Relaxed structures: Ba4P2O

Biaxial strain was applied to Ba4P2O in the (001) plane. Positive strain is tensile. The atoms and the rest of the lattice relaxed, so that the only stress is the imposed one.

Ba4P2O (Cmce), relaxed in r2SCAN (our DFT code):
{"group": "Cmce", "cell": {"a": 7.17, "b": 16.625, "c": 7.495}, "sites": [["Ba", "8e", 0.25, 0.0179, 0.75], ["Ba", "8f", 0, 0.1766, 0.0612], ["O", "4a", 0, 0, 0], ["P", "8f", 0, 0.1351, 0.4782]]}

Ba4P2O (Cmce), relaxed in r2SCAN+SOC (our DFT code):
{"group": "Cmce", "cell": {"a": 7.169, "b": 16.626, "c": 7.492}, "sites": [["Ba", "8e", 0.25, 0.0179, 0.25], ["Ba", "8f", 0, 0.1766, 0.939], ["O", "4a", 0, 0, 0], ["P", "8f", 0, 0.1351, 0.5217]]}

Ba4P2O (Cmce), relaxed in B1WC (VASP):
{"group": "Cmce", "cell": {"a": 7.051, "b": 16.373, "c": 7.408}, "sites": [["Ba", "8e", 0.25, 0.0181, 0.25], ["Ba", "8f", 0, 0.1765, 0.9391], ["O", "4a", 0, 0, 0], ["P", "8f", 0, 0.1346, 0.5231]]}

Ba4P2O (Cmce), relaxed in optB88-vdW (SIESTA):
{"group": "Cmce", "cell": {"a": 7.197, "b": 16.584, "c": 7.515}, "sites": [["Ba", "8e", 0.25, 0.0191, 0.75], ["Ba", "8f", 0, 0.1766, 0.0634], ["O", "4a", 0, 0, 0], ["P", "8f", 0, 0.1348, 0.4796]]}

Ba4P2O (Cmce), -1% biaxial strain in the (001) plane, relaxed in r2SCAN (our DFT code):
{"group": "Cmce", "cell": {"a": 7.099, "b": 16.462, "c": 7.569}, "sites": [["Ba", "8e", 0.25, 0.0188, 0.75], ["Ba", "8f", 0, 0.1765, 0.0641], ["O", "4a", 0, 0, 0], ["P", "8f", 0, 0.1349, 0.4754]]}

Ba4P2O (Cmce), -1% biaxial strain in the (001) plane, relaxed in PBEsol (our DFT code):
{"group": "Cmce", "cell": {"a": 6.99, "b": 16.137, "c": 7.52}, "sites": [["Ba", "8e", 0.25, 0.0201, 0.75], ["Ba", "8f", 0, 0.1765, 0.0665], ["O", "4a", 0, 0, 0], ["P", "8f", 0, 0.134, 0.4722]]}

Ba4P2O (Cmce), -1% biaxial strain in the (001) plane, relaxed in r2SCAN+SOC (our DFT code):
{"group": "Cmce", "cell": {"a": 7.098, "b": 16.461, "c": 7.568}, "sites": [["Ba", "8e", 0.25, 0.0188, 0.25], ["Ba", "8f", 0, 0.1765, 0.9359], ["O", "4a", 0, 0, 0], ["P", "8f", 0, 0.1349, 0.5246]]}

Ba4P2O (Cmce), -1% biaxial strain in the (001) plane, relaxed in HSE06 (our DFT code):
{"group": "Cmce", "cell": {"a": 7.085, "b": 16.431, "c": 7.546}, "sites": [["Ba", "8e", 0.25, 0.0184, 0.75], ["Ba", "8f", 0, 0.177, 0.0653], ["O", "4a", 0, 0, 0], ["P", "8f", 0, 0.1347, 0.4756]]}

Ba4P2O (Cmce), -1% biaxial strain in the (001) plane, relaxed in optB88-vdW (SIESTA):
{"group": "Cmce", "cell": {"a": 7.126, "b": 16.417, "c": 7.594}, "sites": [["Ba", "8e", 0.25, 0.0203, 0.75], ["Ba", "8f", 0, 0.1765, 0.0668], ["O", "4a", 0, 0, 0], ["P", "8f", 0, 0.1346, 0.4765]]}

Ba4P2O (Cmce), -0.5% biaxial strain in the (001) plane, relaxed in r2SCAN (our DFT code):
{"group": "Cmce", "cell": {"a": 7.134, "b": 16.545, "c": 7.531}, "sites": [["Ba", "8e", 0.25, 0.0183, 0.25], ["Ba", "8f", 0, 0.1766, 0.9374], ["O", "4a", 0, 0, 0], ["P", "8f", 0, 0.135, 0.5232]]}

Ba4P2O (Cmce), -0.5% biaxial strain in the (001) plane, relaxed in PBEsol (our DFT code):
{"group": "Cmce", "cell": {"a": 7.025, "b": 16.218, "c": 7.481}, "sites": [["Ba", "8e", 0.25, 0.0196, 0.75], ["Ba", "8f", 0, 0.1766, 0.0651], ["O", "4a", 0, 0, 0], ["P", "8f", 0, 0.1342, 0.4737]]}

Ba4P2O (Cmce), -0.5% biaxial strain in the (001) plane, relaxed in r2SCAN+SOC (our DFT code):
{"group": "Cmce", "cell": {"a": 7.134, "b": 16.544, "c": 7.53}, "sites": [["Ba", "8e", 0.25, 0.0183, 0.75], ["Ba", "8f", 0, 0.1766, 0.0626], ["O", "4a", 0, 0, 0], ["P", "8f", 0, 0.135, 0.4768]]}

Ba4P2O (Cmce), -0.5% biaxial strain in the (001) plane, relaxed in HSE06 (our DFT code):
{"group": "Cmce", "cell": {"a": 7.121, "b": 16.514, "c": 7.508}, "sites": [["Ba", "8e", 0.25, 0.018, 0.75], ["Ba", "8f", 0, 0.1771, 0.0638], ["O", "4a", 0, 0, 0], ["P", "8f", 0, 0.1348, 0.477]]}

Ba4P2O (Cmce), -0.5% biaxial strain in the (001) plane, relaxed in optB88-vdW (SIESTA):
{"group": "Cmce", "cell": {"a": 7.162, "b": 16.5, "c": 7.555}, "sites": [["Ba", "8e", 0.25, 0.0197, 0.25], ["Ba", "8f", 0, 0.1766, 0.9349], ["O", "4a", 0, 0, 0], ["P", "8f", 0, 0.1347, 0.5219]]}

Ba4P2O (Cmce), +0.5% biaxial strain in the (001) plane, relaxed in r2SCAN (our DFT code):
{"group": "Cmce", "cell": {"a": 7.206, "b": 16.711, "c": 7.454}, "sites": [["Ba", "8e", 0.25, 0.0175, 0.75], ["Ba", "8f", 0, 0.1767, 0.0595], ["O", "4a", 0, 0, 0], ["P", "8f", 0, 0.1352, 0.4797]]}

Ba4P2O (Cmce), +0.5% biaxial strain in the (001) plane, relaxed in PBEsol (our DFT code):
{"group": "Cmce", "cell": {"a": 7.096, "b": 16.381, "c": 7.405}, "sites": [["Ba", "8e", 0.25, 0.0187, 0.75], ["Ba", "8f", 0, 0.1767, 0.0623], ["O", "4a", 0, 0, 0], ["P", "8f", 0, 0.1345, 0.4767]]}

Ba4P2O (Cmce), +0.5% biaxial strain in the (001) plane, relaxed in r2SCAN+SOC (our DFT code):
{"group": "Cmce", "cell": {"a": 7.205, "b": 16.711, "c": 7.453}, "sites": [["Ba", "8e", 0.25, 0.0175, 0.25], ["Ba", "8f", 0, 0.1767, 0.9406], ["O", "4a", 0, 0, 0], ["P", "8f", 0, 0.1352, 0.5202]]}

Ba4P2O (Cmce), +0.5% biaxial strain in the (001) plane, relaxed in HSE06 (our DFT code):
{"group": "Cmce", "cell": {"a": 7.192, "b": 16.679, "c": 7.434}, "sites": [["Ba", "8e", 0.25, 0.0171, 0.75], ["Ba", "8f", 0, 0.1772, 0.0607], ["O", "4a", 0, 0, 0], ["P", "8f", 0, 0.1351, 0.4798]]}

Ba4P2O (Cmce), +0.5% biaxial strain in the (001) plane, relaxed in optB88-vdW (SIESTA):
{"group": "Cmce", "cell": {"a": 7.234, "b": 16.666, "c": 7.476}, "sites": [["Ba", "8e", 0.25, 0.0186, 0.75], ["Ba", "8f", 0, 0.1766, 0.0616], ["O", "4a", 0, 0, 0], ["P", "8f", 0, 0.1349, 0.4812]]}

Ba4P2O (Cmce), +1% biaxial strain in the (001) plane, relaxed in r2SCAN (our DFT code):
{"group": "Cmce", "cell": {"a": 7.242, "b": 16.794, "c": 7.415}, "sites": [["Ba", "8e", 0.25, 0.0171, 0.75], ["Ba", "8f", 0, 0.1767, 0.0577], ["O", "4a", 0, 0, 0], ["P", "8f", 0, 0.1353, 0.4813]]}

Ba4P2O (Cmce), +1% biaxial strain in the (001) plane, relaxed in PBEsol (our DFT code):
{"group": "Cmce", "cell": {"a": 7.131, "b": 16.463, "c": 7.366}, "sites": [["Ba", "8e", 0.25, 0.0183, 0.25], ["Ba", "8f", 0, 0.1767, 0.9393], ["O", "4a", 0, 0, 0], ["P", "8f", 0, 0.1346, 0.5217]]}

Ba4P2O (Cmce), +1% biaxial strain in the (001) plane, relaxed in r2SCAN+SOC (our DFT code):
{"group": "Cmce", "cell": {"a": 7.241, "b": 16.794, "c": 7.415}, "sites": [["Ba", "8e", 0.25, 0.0171, 0.75], ["Ba", "8f", 0, 0.1767, 0.0577], ["O", "4a", 0, 0, 0], ["P", "8f", 0, 0.1353, 0.4813]]}

Ba4P2O (Cmce), +1% biaxial strain in the (001) plane, relaxed in HSE06 (our DFT code):
{"group": "Cmce", "cell": {"a": 7.228, "b": 16.762, "c": 7.397}, "sites": [["Ba", "8e", 0.25, 0.0168, 0.25], ["Ba", "8f", 0, 0.1773, 0.9409], ["O", "4a", 0, 0, 0], ["P", "8f", 0, 0.1352, 0.5187]]}

Ba4P2O (Cmce), +1% biaxial strain in the (001) plane, relaxed in B1WC (VASP):
{"group": "Cmce", "cell": {"a": 7.122, "b": 16.539, "c": 7.327}, "sites": [["Ba", "8e", 0.25, 0.0172, 0.25], ["Ba", "8f", 0, 0.1767, 0.9426], ["O", "4a", 0, 0, 0], ["P", "8f", 0, 0.1348, 0.5199]]}

Ba4P2O (Cmce), +1% biaxial strain in the (001) plane, relaxed in optB88-vdW (SIESTA):
{"group": "Cmce", "cell": {"a": 7.27, "b": 16.749, "c": 7.437}, "sites": [["Ba", "8e", 0.25, 0.0181, 0.25], ["Ba", "8f", 0, 0.1767, 0.9402], ["O", "4a", 0, 0, 0], ["P", "8f", 0, 0.1351, 0.5172]]}

Ba4P2O (Cmce), +1% biaxial strain in the (001) plane, other dimensions held, relaxed in r2SCAN (our DFT code):
{"group": "Cmce", "cell": {"a": 7.242, "b": 16.794, "c": 7.492}, "sites": [["Ba", "8e", 0.25, 0.0173, 0.75], ["Ba", "8f", 0, 0.1767, 0.0606], ["O", "4a", 0, 0, 0], ["P", "8f", 0, 0.1351, 0.4795]]}

Ba4P2O (Cmce), +1% biaxial strain in the (001) plane, other dimensions held, relaxed in PBEsol (our DFT code):
{"group": "Cmce", "cell": {"a": 7.131, "b": 16.463, "c": 7.443}, "sites": [["Ba", "8e", 0.25, 0.0185, 0.25], ["Ba", "8f", 0, 0.1767, 0.9367], ["O", "4a", 0, 0, 0], ["P", "8f", 0, 0.1344, 0.5235]]}

Ba4P2O (Cmce), +1% biaxial strain in the (001) plane, other dimensions held, relaxed in r2SCAN+SOC (our DFT code):
{"group": "Cmce", "cell": {"a": 7.241, "b": 16.794, "c": 7.491}, "sites": [["Ba", "8e", 0.25, 0.0173, 0.75], ["Ba", "8f", 0, 0.1767, 0.0605], ["O", "4a", 0, 0, 0], ["P", "8f", 0, 0.1351, 0.4795]]}

Ba4P2O (Cmce), +1% biaxial strain in the (001) plane, other dimensions held, relaxed in HSE06 (our DFT code):
{"group": "Cmce", "cell": {"a": 7.228, "b": 16.762, "c": 7.471}, "sites": [["Ba", "8e", 0.25, 0.017, 0.25], ["Ba", "8f", 0, 0.1773, 0.9381], ["O", "4a", 0, 0, 0], ["P", "8f", 0, 0.135, 0.5204]]}

Ba4P2O (Cmce), +1% biaxial strain in the (001) plane, other dimensions held, relaxed in optB88-vdW (SIESTA):
{"group": "Cmce", "cell": {"a": 7.27, "b": 16.749, "c": 7.516}, "sites": [["Ba", "8e", 0.25, 0.0185, 0.25], ["Ba", "8f", 0, 0.1766, 0.9371], ["O", "4a", 0, 0, 0], ["P", "8f", 0, 0.1349, 0.5189]]}
